Relaxed structures: Al4BiAs2Sb

Films of Al4BiAs2Sb with (11-20) faces were cut to different thicknesses. Each has the bulk's composition, and bare surfaces. The in-plane lattice was held at the bulk's, and all atoms relaxed.

The (11-20) surface of Al4BiAs2Sb (R3m), 4.3 Å film, relaxed in PBE:
16
Lattice="14.1756 0.0001 0 -1.2799 7.2659 0 0 0 15.1308" pbc="T T F"
Bi 9.569 0.223 5.969
Sb 1.832 3.871 6.127
As 5.674 2.071 6.444
As 12.154 5.658 6.448
Al 7.109 0.239 7.275
Al 3.385 2.051 7.33
Al -0.583 3.848 7.307
Al 9.86 5.654 7.338
Al 0.057 0.215 7.824
Al 10.5 2.021 7.793
Al 2.745 5.684 7.801
Al 6.469 3.872 7.855
As 12.794 2.025 8.683
As 5.034 5.703 8.687
Sb 2.471 0.238 9.004
Bi 8.929 3.856 9.162

The (11-20) surface of Al4BiAs2Sb (R3m), 6.4 Å film, relaxed in PBE:
24
Lattice="14.1756 0.0001 0 -1.2799 7.2659 0 0 0 17.2617" pbc="T T F"
Bi 9.662 0.541 6.048
Sb 1.932 4.144 6.172
As 5.778 2.25 6.405
As 12.305 5.887 6.413
Al 3.394 2.05 6.92
Al 9.904 5.679 6.882
Al 7.064 0.218 7.008
Al -0.6 3.859 7.033
Sb 2.466 0.239 8.631
Al 10.358 1.471 8.631
As 12.834 2.056 8.631
Al 6.147 3.361 8.631
Bi 8.901 3.834 8.631
Al 2.56 5.183 8.631
As 5.048 5.701 8.631
Al 12.699 7.007 8.631
Al -0.6 3.859 10.228
Al 7.064 0.218 10.254
Al 3.394 2.05 10.342
Al 9.904 5.679 10.38
As 12.305 5.887 10.849
As 5.778 2.25 10.857
Sb 1.932 4.144 11.09
Bi 9.662 0.541 11.214

The (11-20) surface of Al4BiAs2Sb (R3m), 8.5 Å film, relaxed in PBE:
32
Lattice="14.1756 0.0001 0 -1.2799 7.2659 0 0 0 19.3925" pbc="T T F"
Bi 9.644 0.499 5.882
Sb 1.928 4.123 6.068
As 5.782 2.264 6.494
As 12.307 5.901 6.495
Al 9.899 5.774 7
Al 7.145 0.285 7.13
Al 3.395 2.126 7.055
Al -0.529 3.92 7.154
Al 10.406 1.62 8.32
Al 2.61 5.293 8.404
Al 6.205 3.472 8.618
Al 12.728 7.107 8.621
As 12.848 2.122 8.659
As 5.064 5.765 8.661
Sb 2.504 0.303 8.753
Bi 8.957 3.921 8.758
Bi 9.597 0.288 10.634
Sb 1.864 3.936 10.64
As 5.704 2.132 10.732
As 12.208 5.755 10.734
Al 13.368 3.474 10.772
Al 5.565 7.105 10.774
Al 3.25 1.66 10.988
Al 9.766 5.253 11.072
Al 0.111 0.287 12.238
Al 6.505 3.917 12.263
Al 2.755 5.759 12.337
Al 10.539 2.141 12.392
As 12.947 2.268 12.898
As 5.142 5.897 12.899
Sb 2.568 0.49 13.325
Bi 9.004 4.132 13.51

The (11-20) surface of Al4BiAs2Sb (R3m), 10.7 Å film, relaxed in PBE:
40
Lattice="14.1756 0.0001 0 -1.2799 7.2659 0 0 0 21.5234" pbc="T T F"
Bi 9.654 0.582 5.942
Sb 1.941 4.175 6.129
As 5.812 2.287 6.509
As 12.349 5.931 6.505
Al 9.931 5.808 6.893
Al 3.42 2.146 6.992
Al 7.15 0.3 7.156
Al -0.522 3.939 7.181
Al 10.404 1.649 8.419
Al 2.607 5.308 8.496
Sb 2.501 0.317 8.624
Al 6.219 3.485 8.649
Bi 8.944 3.949 8.562
As 12.858 2.128 8.692
As 5.071 5.769 8.694
Al 12.749 7.12 8.652
Bi 9.614 0.382 10.762
Al 3.277 1.723 10.762
As 5.73 2.178 10.762
Al 13.375 3.505 10.762
Sb 1.884 4.008 10.762
Al 9.803 5.339 10.762
As 12.25 5.81 10.762
Al 5.578 7.137 10.762
As 12.858 2.128 12.831
As 5.071 5.769 12.83
Sb 2.501 0.317 12.899
Al 6.219 3.485 12.874
Al 12.749 7.12 12.872
Bi 8.944 3.949 12.962
Al 2.607 5.308 13.027
Al 10.404 1.649 13.105
Al -0.522 3.939 14.342
Al 7.15 0.3 14.367
Al 3.42 2.146 14.532
Al 9.931 5.808 14.63
As 5.812 2.287 15.014
As 12.349 5.931 15.019
Sb 1.941 4.175 15.395
Bi 9.654 0.582 15.581
